Tetragonal CsKCu2C4 from first principles

CsKCu2C4 was derived from RbCuC2 (P4/mmm) by making a 2 + 2 superlattice of Rb and K (001) planes, then replacing Rb by Cs.

Method
The geometry is from r2SCAN (VASP, 520 eV cutoff) under symmetry constraints. Single-point runs followed with the hybrid HSE06 (VASP). Values from PBEsol (GPAW) follow a separate relaxation.

Computing times, on virtual CPUs of a shared Intel Xeon server
Method | k-points | One run
r2SCAN (VASP) | 6×6×2 | not given
PBEsol (GPAW) | 6×6×2 | 2.5 min on 8 CPUs
M08-HX (VASP) | 4×4×1 | not given
HSE06 (VASP) | 4×4×1 | not given
One run is the wall time to compute the 16-atom cell from scratch, at fixed geometry with those k-points, plus any analysis of its bands, orbitals and charges, which differs between methods.

The formation energy's elemental references include diamond-cubic C. Optical values are for the mean permittivity over polarisations, from direct transitions, broadened by 0.1 eV or more, and lack excitons, local fields and phonons. They have a k-mesh of their own (8×8×4), which can leave them a few per cent off. For HSE06 they come from the transitions of r2SCAN, all moved by the difference between the direct gaps, which can jump by a few tenths of an eV where that gap changes its k-point or its bands. The onset of absorption is not the band gap. In tests on known crystals, it was typically 23% too low in PBEsol and 8% too low in r2SCAN, but 9% too high with the hybrid HSE06.

Structure
data_CsKCu2C4
_symmetry_space_group_name_H-M 'P4/mmm'
_symmetry_Int_Tables_number 123
_cell_length_a 4.59
_cell_length_b 4.59
_cell_length_c 19.654
_cell_angle_alpha 90
_cell_angle_beta 90
_cell_angle_gamma 90
loop_
_atom_site_label
_atom_site_fract_x
_atom_site_fract_y
_atom_site_fract_z
C1 0.5 0.5 0.0932
C2 0.5 0.5 0.1568
C3 0.5 0.5 0.4067
C4 0.5 0.5 0.3433
Cu1 0.5 0.5 0
Cu2 0.5 0.5 0.25
Cu3 0.5 0.5 0.5
K1 0 0 0.1248
Cs1 0 0 0.3749

Stability
At 0 K, the machine-learned potential SevenNet-0 finds no imaginary vibration in a supercell of 64 atoms. In r2SCAN it is unstable against its elements.

Properties
Band gap (eV): r2SCAN gives 1.91, HSE06 gives 2.93, PBEsol gives 1.69
Formation energy (eV/atom): r2SCAN gives 0.197, PBEsol gives 0.391
Volume per atom (Å³): r2SCAN gives 25.88, PBEsol gives 25.31
Onset of strong absorption (10 per μm), in eV: r2SCAN gives 2.27, HSE06 gives 3.11, PBEsol gives 2.15

In r2SCAN the gap is nearly direct; the valence edge is mainly Cu d and C p; the conduction edge is mainly Cu p and C p. The hybrid M08-HX in the program VASP disagrees on the onset of strong absorption (10 per μm), giving 5.32 eV. mBJ in the program VASP has no result, as it failed a test of convergence.